Relaxed structures: Sc3Pd12Sb

One point defect at a time was put into Sc3Pd12Sb: Pd-on-Sc antisite (site 2 of 2); Sc-on-Pd antisite (site 4 of 5); C interstitial. The perfect cell has 32 atoms. Its lattice was held, and the atoms relaxed.

Sc3Pd12Sb (P4/mmm), relaxed in r2SCAN+D3(BJ)-ATM:
{"group": "P4/mmm", "cell": {"a": 3.975, "c": 15.858}, "sites": [["Pd", "1c", 0.5, 0.5, 0], ["Pd", "1d", 0.5, 0.5, 0.5], ["Pd", "2h", 0.5, 0.5, 0.2508], ["Pd", "4i", 0, 0.5, 0.1247], ["Pd", "4i", 0, 0.5, 0.3743], ["Sb", "1b", 0, 0, 0.5], ["Sc", "1a", 0, 0, 0], ["Sc", "2g", 0, 0, 0.246]]}

A neutral Pd-on-Sc antisite (site 2 of 2) in Sc3Pd12Sb (P4/mmm), 32-atom cell, relaxed in r2SCAN:
{"group": "I4mm", "cell": {"a": 5.64, "c": 31.808}, "sites": [["Pd", "2a", 0, 0, 0.1243], ["Pd", "4b", 0, 0.5, 0.0003], ["Pd", "4b", 0, 0.5, 0.1247], ["Pd", "4b", 0, 0.5, 0.25], ["Pd", "4b", 0, 0.5, 0.3752], ["Pd", "8c", 0.2467, 0.2467, 0.813], ["Pd", "8c", 0.2476, 0.2476, 0.1866], ["Pd", "8c", 0.2481, 0.2481, 0.0625], ["Pd", "8c", 0.2495, 0.2495, 0.4379], ["Sb", "2a", 0, 0, 0.2534], ["Sb", "2a", 0, 0, 0.744], ["Sc", "2a", 0, 0, 0.375], ["Sc", "2a", 0, 0, 0.5016], ["Sc", "2a", 0, 0, 0.6238], ["Sc", "2a", 0, 0, 0.8778], ["Sc", "2a", 0, 0, 0.9992]]}

A neutral Pd-on-Sc antisite (site 2 of 2) in Sc3Pd12Sb (P4/mmm), 32-atom cell, relaxed in PBEsol:
{"group": "I4mm", "cell": {"a": 5.597, "c": 31.55}, "sites": [["Pd", "2a", 0, 0, 0.1243], ["Pd", "4b", 0, 0.5, 0.0004], ["Pd", "4b", 0, 0.5, 0.1248], ["Pd", "4b", 0, 0.5, 0.2498], ["Pd", "4b", 0, 0.5, 0.3751], ["Pd", "8c", 0.2474, 0.2474, 0.8129], ["Pd", "8c", 0.2478, 0.2478, 0.1866], ["Pd", "8c", 0.248, 0.248, 0.0626], ["Pd", "8c", 0.2496, 0.2496, 0.438], ["Sb", "2a", 0, 0, 0.2525], ["Sb", "2a", 0, 0, 0.7454], ["Sc", "2a", 0, 0, 0.3755], ["Sc", "2a", 0, 0, 0.5012], ["Sc", "2a", 0, 0, 0.6237], ["Sc", "2a", 0, 0, 0.8776], ["Sc", "2a", 0, 0, 0.9992]]}

A neutral Pd-on-Sc antisite (site 2 of 2) in Sc3Pd12Sb (P4/mmm), 32-atom cell, relaxed in r2SCAN+D3(BJ)-ATM:
{"group": "I4mm", "cell": {"a": 5.622, "c": 31.715}, "sites": [["Pd", "2a", 0, 0, 0.1243], ["Pd", "4b", 0, 0.5, 0.0003], ["Pd", "4b", 0, 0.5, 0.1248], ["Pd", "4b", 0, 0.5, 0.2499], ["Pd", "4b", 0, 0.5, 0.3751], ["Pd", "8c", 0.2468, 0.2468, 0.813], ["Pd", "8c", 0.2477, 0.2477, 0.1866], ["Pd", "8c", 0.2482, 0.2482, 0.0626], ["Pd", "8c", 0.2495, 0.2495, 0.4379], ["Sb", "2a", 0, 0, 0.2532], ["Sb", "2a", 0, 0, 0.7443], ["Sc", "2a", 0, 0, 0.3751], ["Sc", "2a", 0, 0, 0.5015], ["Sc", "2a", 0, 0, 0.6238], ["Sc", "2a", 0, 0, 0.8777], ["Sc", "2a", 0, 0, 0.9992]]}

A neutral Sc-on-Pd antisite (site 4 of 5) in Sc3Pd12Sb (P4/mmm), 32-atom cell, relaxed in r2SCAN:
32
Lattice="-3.9881 -3.9881 0 3.9881 -3.9881 0 0 3.9881 15.9042" pbc="T T T"
Sc 0 -5.982 1.97
Pd -1.994 -3.988 1.985
Pd 1.994 -3.988 1.985
Pd 0 -1.994 1.97
Pd -2.115 -1.994 3.987
Pd 2.115 -1.994 3.987
Sc 0 -3.791 4.106
Sc 0 -0.197 4.106
Pd 0 -5.982 5.941
Pd -1.994 -3.988 5.964
Pd 1.994 -3.988 5.964
Pd 0 -1.994 6.041
Sb 0 -4.023 8.023
Pd -2.024 -1.994 7.962
Pd 2.024 -1.994 7.962
Sb 0 0.035 8.023
Pd 0 -1.994 9.925
Pd -1.994 0 9.965
Pd 1.994 0 9.965
Pd 0 1.994 10
Sc 0 -3.947 11.94
Pd -1.977 -1.994 11.904
Pd 1.977 -1.994 11.904
Sc 0 -0.041 11.94
Pd 0 1.994 13.826
Pd 0 -1.994 13.916
Pd -1.994 0 13.892
Pd 1.994 0 13.892
Sc 0 0.187 15.72
Sc 0 3.801 15.72
Pd -1.875 -1.994 15.895
Pd 1.875 -1.994 15.895

A neutral Sc-on-Pd antisite (site 4 of 5) in Sc3Pd12Sb (P4/mmm), 32-atom cell, relaxed in PBEsol:
32
Lattice="-3.9573 -3.9573 0 3.9573 -3.9573 0 0 3.9573 15.7752" pbc="T T T"
Sc 0 -5.936 1.95
Pd -1.979 -3.957 1.97
Pd 1.979 -3.957 1.97
Pd 0 -1.979 1.956
Pd -2.085 -1.979 3.958
Pd 2.085 -1.979 3.958
Sc 0 -3.775 4.062
Sc 0 -0.182 4.062
Pd 0 -5.936 5.894
Pd -1.979 -3.957 5.918
Pd 1.979 -3.957 5.918
Pd 0 -1.979 5.982
Pd -2.004 -1.979 7.898
Pd 2.004 -1.979 7.898
Sb 0 -3.985 7.953
Sb 0 0.028 7.953
Pd 0 -1.979 9.85
Pd -1.979 0 9.883
Pd 1.979 0 9.883
Pd 0 1.979 9.913
Sc 0 -3.923 11.847
Pd -1.963 -1.979 11.808
Pd 1.963 -1.979 11.808
Sc 0 -0.034 11.847
Pd 0 1.979 13.722
Pd 0 -1.979 13.806
Pd -1.979 0 13.781
Pd 1.979 0 13.781
Sc 0 0.174 15.598
Sc 0 3.784 15.598
Pd -1.875 -1.979 15.765
Pd 1.875 -1.979 15.765

A neutral Sc-on-Pd antisite (site 4 of 5) in Sc3Pd12Sb (P4/mmm), 32-atom cell, relaxed in r2SCAN+D3(BJ)-ATM:
32
Lattice="-3.9755 -3.9755 0 3.9755 -3.9755 0 0 3.9755 15.8576" pbc="T T T"
Sc 0 -5.963 1.964
Pd -1.988 -3.975 1.98
Pd 1.988 -3.975 1.98
Pd 0 -1.988 1.966
Pd -2.108 -1.988 3.977
Pd 2.108 -1.988 3.977
Sc 0 -3.782 4.092
Sc 0 -0.193 4.092
Pd 0 -5.963 5.927
Pd -1.988 -3.975 5.948
Pd 1.988 -3.975 5.948
Pd 0 -1.988 6.02
Pd -2.015 -1.988 7.94
Pd 2.015 -1.988 7.94
Sb 0 -4.009 7.998
Sb 0 0.034 7.998
Pd 0 -1.988 9.898
Pd -1.988 0 9.935
Pd 1.988 0 9.935
Pd 0 1.988 9.968
Sc 0 -3.936 11.905
Pd -1.972 -1.988 11.868
Pd 1.972 -1.988 11.868
Sc 0 -0.039 11.905
Pd 0 1.988 13.788
Pd 0 -1.988 13.874
Pd -1.988 0 13.851
Pd 1.988 0 13.851
Sc 0 0.183 15.676
Sc 0 3.792 15.676
Pd -1.87 -1.988 15.848
Pd 1.87 -1.988 15.848

A neutral C interstitial in Sc3Pd12Sb (P4/mmm), 32-atom cell, relaxed in r2SCAN:
{"group": "I4mm", "cell": {"a": 5.64, "c": 31.808}, "sites": [["C", "2a", 0, 0, 0.675], ["Pd", "2a", 0, 0, 0.1161], ["Pd", "2a", 0, 0, 0.2417], ["Pd", "2a", 0, 0, 0.3681], ["Pd", "2a", 0, 0, 0.4925], ["Pd", "2a", 0, 0, 0.6132], ["Pd", "2a", 0, 0, 0.742], ["Pd", "2a", 0, 0, 0.868], ["Pd", "2a", 0, 0, 0.9923], ["Pd", "8c", 0.2456, 0.2456, 0.1783], ["Pd", "8c", 0.2486, 0.2486, 0.0536], ["Pd", "8c", 0.2498, 0.2498, 0.3075], ["Pd", "8c", 0.25, 0.25, 0.9306], ["Sb", "4b", 0, 0.5, 0.2494], ["Sc", "4b", 0, 0.5, 0.1118], ["Sc", "4b", 0, 0.5, 0.3717], ["Sc", "4b", 0, 0.5, 0.4911]]}

A neutral C interstitial in Sc3Pd12Sb (P4/mmm), 32-atom cell, relaxed in PBEsol:
{"group": "I4mm", "cell": {"a": 5.597, "c": 31.55}, "sites": [["C", "2a", 0, 0, 0.6753], ["Pd", "2a", 0, 0, 0.1162], ["Pd", "2a", 0, 0, 0.242], ["Pd", "2a", 0, 0, 0.368], ["Pd", "2a", 0, 0, 0.4925], ["Pd", "2a", 0, 0, 0.6132], ["Pd", "2a", 0, 0, 0.7421], ["Pd", "2a", 0, 0, 0.8679], ["Pd", "2a", 0, 0, 0.9923], ["Pd", "8c", 0.2454, 0.2454, 0.1786], ["Pd", "8c", 0.2486, 0.2486, 0.0537], ["Pd", "8c", 0.2499, 0.2499, 0.3073], ["Pd", "8c", 0.25, 0.25, 0.9305], ["Sb", "4b", 0, 0.5, 0.2488], ["Sc", "4b", 0, 0.5, 0.112], ["Sc", "4b", 0, 0.5, 0.3716], ["Sc", "4b", 0, 0.5, 0.4911]]}

A neutral C interstitial in Sc3Pd12Sb (P4/mmm), 32-atom cell, relaxed in r2SCAN+D3(BJ)-ATM:
{"group": "I4mm", "cell": {"a": 5.622, "c": 31.715}, "sites": [["C", "2a", 0, 0, 0.675], ["Pd", "2a", 0, 0, 0.1162], ["Pd", "2a", 0, 0, 0.2419], ["Pd", "2a", 0, 0, 0.3681], ["Pd", "2a", 0, 0, 0.4925], ["Pd", "2a", 0, 0, 0.6132], ["Pd", "2a", 0, 0, 0.7421], ["Pd", "2a", 0, 0, 0.868], ["Pd", "2a", 0, 0, 0.9923], ["Pd", "8c", 0.2454, 0.2454, 0.1784], ["Pd", "8c", 0.2486, 0.2486, 0.0536], ["Pd", "8c", 0.2498, 0.2498, 0.3075], ["Pd", "8c", 0.25, 0.25, 0.9305], ["Sb", "4b", 0, 0.5, 0.2492], ["Sc", "4b", 0, 0.5, 0.1119], ["Sc", "4b", 0, 0.5, 0.3716], ["Sc", "4b", 0, 0.5, 0.4911]]}
